Relaxed structures: TiB2

Superlattices of TiB2 and HfB2 were built with (0001) interfaces. Each has n planes of Ti and then n of Hf, and n was varied. Each stands free: its atoms and lattice relaxed, so the two kinds of layer share one in-plane lattice. The two pure crystals are given unstrained, in the same structure.

TiB2 (P6/mmm), relaxed in HSEsol+SOC (our DFT code):
{"group": "P6/mmm", "cell": {"a": 3.004, "c": 3.173}, "sites": [["B", "2d", "1/3", "2/3", 0.5], ["Ti", "1a", 0, 0, 0]]}

HfTiB4 (P6/mmm), 1 + 1 superlattice, relaxed in r2SCAN (our DFT code):
{"group": "P6/mmm", "cell": {"a": 3.083, "c": 6.706}, "sites": [["B", "4h", "1/3", "2/3", 0.2625], ["Hf", "1a", 0, 0, 0], ["Ti", "1b", 0, 0, 0.5]]}

HfTiB4 (P6/mmm), 1 + 1 superlattice, relaxed in PBEsol (our DFT code):
{"group": "P6/mmm", "cell": {"a": 3.075, "c": 6.635}, "sites": [["B", "4h", "1/3", "2/3", 0.2629], ["Hf", "1a", 0, 0, 0], ["Ti", "1b", 0, 0, 0.5]]}

HfTiB4 (P6/mmm), 1 + 1 superlattice, relaxed in LDA (GPAW):
{"group": "P6/mmm", "cell": {"a": 3.051, "c": 6.597}, "sites": [["B", "4h", "1/3", "2/3", 0.2631], ["Hf", "1a", 0, 0, 0], ["Ti", "1b", 0, 0, 0.5]]}

HfTiB4 (P6/mmm), 1 + 1 superlattice, relaxed in OFR2 (VASP):
{"group": "P6/mmm", "cell": {"a": 3.083, "c": 6.686}, "sites": [["B", "4h", "1/3", "2/3", 0.2623], ["Hf", "1a", 0, 0, 0], ["Ti", "1b", 0, 0, 0.5]]}

HfTiB4 (P6/mmm), 1 + 1 superlattice, relaxed in TPSS (VASP):
{"group": "P6/mmm", "cell": {"a": 3.082, "c": 6.671}, "sites": [["B", "4h", "1/3", "2/3", 0.2626], ["Hf", "1a", 0, 0, 0], ["Ti", "1b", 0, 0, 0.5]]}

HfTiB4 (P6/mmm), 1 + 1 superlattice, relaxed in HSE06 (our DFT code):
{"group": "P6/mmm", "cell": {"a": 3.078, "c": 6.679}, "sites": [["B", "4h", "1/3", "2/3", 0.2636], ["Hf", "1a", 0, 0, 0], ["Ti", "1b", 0, 0, 0.5]]}

HfTiB4 (P6/mmm), 1 + 1 superlattice, relaxed in HSEsol+SOC (our DFT code):
{"group": "P6/mmm", "cell": {"a": 3.066, "c": 6.623}, "sites": [["B", "4h", "1/3", "2/3", 0.2636], ["Hf", "1a", 0, 0, 0], ["Ti", "1b", 0, 0, 0.5]]}

HfTiB4 (P6/mmm), 1 + 1 superlattice, relaxed in WC (SIESTA):
{"group": "P6/mmm", "cell": {"a": 3.087, "c": 6.639}, "sites": [["B", "4h", "1/3", "2/3", 0.262], ["Hf", "1a", 0, 0, 0], ["Ti", "1b", 0, 0, 0.5]]}

HfTiB4 (P6/mmm), 2 + 2 superlattice, relaxed in r2SCAN (our DFT code):
{"group": "P6/mmm", "cell": {"a": 3.083, "c": 13.412}, "sites": [["B", "2c", "1/3", "2/3", 0], ["B", "2d", "1/3", "2/3", 0.5], ["B", "4h", "1/3", "2/3", 0.2622], ["Hf", "2e", 0, 0, 0.131], ["Ti", "2e", 0, 0, 0.381]]}

HfTiB4 (P6/mmm), 2 + 2 superlattice, relaxed in PBEsol (our DFT code):
{"group": "P6/mmm", "cell": {"a": 3.075, "c": 13.273}, "sites": [["B", "2c", "1/3", "2/3", 0], ["B", "2d", "1/3", "2/3", 0.5], ["B", "4h", "1/3", "2/3", 0.2625], ["Hf", "2e", 0, 0, 0.1311], ["Ti", "2e", 0, 0, 0.3811]]}

HfTiB4 (P6/mmm), 2 + 2 superlattice, relaxed in HSE06 (our DFT code):
{"group": "P6/mmm", "cell": {"a": 3.077, "c": 13.362}, "sites": [["B", "2c", "1/3", "2/3", 0], ["B", "2d", "1/3", "2/3", 0.5], ["B", "4h", "1/3", "2/3", 0.2632], ["Hf", "2e", 0, 0, 0.1313], ["Ti", "2e", 0, 0, 0.3814]]}

HfTiB4 (P6/mmm), 2 + 2 superlattice, relaxed in HSEsol+SOC (our DFT code):
{"group": "P6/mmm", "cell": {"a": 3.065, "c": 13.254}, "sites": [["B", "2c", "1/3", "2/3", 0], ["B", "2d", "1/3", "2/3", 0.5], ["B", "4h", "1/3", "2/3", 0.2631], ["Hf", "2e", 0, 0, 0.1313], ["Ti", "2e", 0, 0, 0.3814]]}

HfB2 (P6/mmm), relaxed in HSEsol+SOC (our DFT code):
{"group": "P6/mmm", "cell": {"a": 3.123, "c": 3.444}, "sites": [["B", "2d", "1/3", "2/3", 0.5], ["Hf", "1a", 0, 0, 0]]}
